Crystal record: La2RuGaO6 (P4/mmm)

La2RuGaO6 was built from La2TiAlO6 (P4/mmm; itself made from LaAlO3 by substitution) by replacing Al by Sc, then replacing Sc by Ga, then replacing Ti by Ru.

How was it computed?
We optimised the atoms and lattice with plane-wave PBEsol in Quantum ESPRESSO, keeping the symmetry. We then ran r2SCAN (VASP) on the result. For comparison we relaxed it with the machine-learned potential MACE-MPA-0.

Computing times, on virtual CPUs of a shared server
Method | k-points | One run
PBEsol (Quantum ESPRESSO) | 8×8×4 | 4 min on 8 CPUs
r2SCAN (VASP) | 8×8×4 | not given
MACE-MPA-0 | n/a | under 1 s on 1 CPU
One run is the wall time to compute the 10-atom cell from scratch, at fixed geometry with those k-points, plus any analysis of its bands, orbitals and charges, which differs between methods.

A machine-learned potential finds that this structure, once disturbed, distorts and gains at least 113 meV per atom. The density of states is a broadened average over interpolated bands, and can be 20% or more from the value at the Fermi level itself. PBEsol often misses the gap of magnetic compounds like this one. The spins were started parallel, and another order may lie lower.

Where are the atoms?
data_La2RuGaO6
_symmetry_space_group_name_H-M 'P4/mmm'
_symmetry_Int_Tables_number 123
_cell_length_a 3.885
_cell_length_b 3.885
_cell_length_c 7.843
_cell_angle_alpha 90
_cell_angle_beta 90
_cell_angle_gamma 90
loop_
_atom_site_label
_atom_site_fract_x
_atom_site_fract_y
_atom_site_fract_z
O1 0 0.5 0
O2 0 0 0.2456
O3 0 0.5 0.5
Ga1 0 0 0
Ru1 0 0 0.5
La1 0.5 0.5 0.2494

What does the calculation predict?
Method | Formation energy (eV/atom) | Spin moment per atom (μB) | Volume per atom (Å³) | Density of states at E_F (states/eV per atom)
PBEsol | −2.397 | 0.05 | 11.83 | 0.33
MACE-MPA-0 | −2.445 | n/a | 12.31 | n/a
r2SCAN | n/a | 0.10 | n/a | 0.17

It has no band gap in PBEsol, and the states at the Fermi level are mainly Ru d and O p.

What is known of its stability?
At 0 K, MACE-MPA-0 finds it unstable, with imaginary vibration at the zone centre (down to 68i cm⁻¹).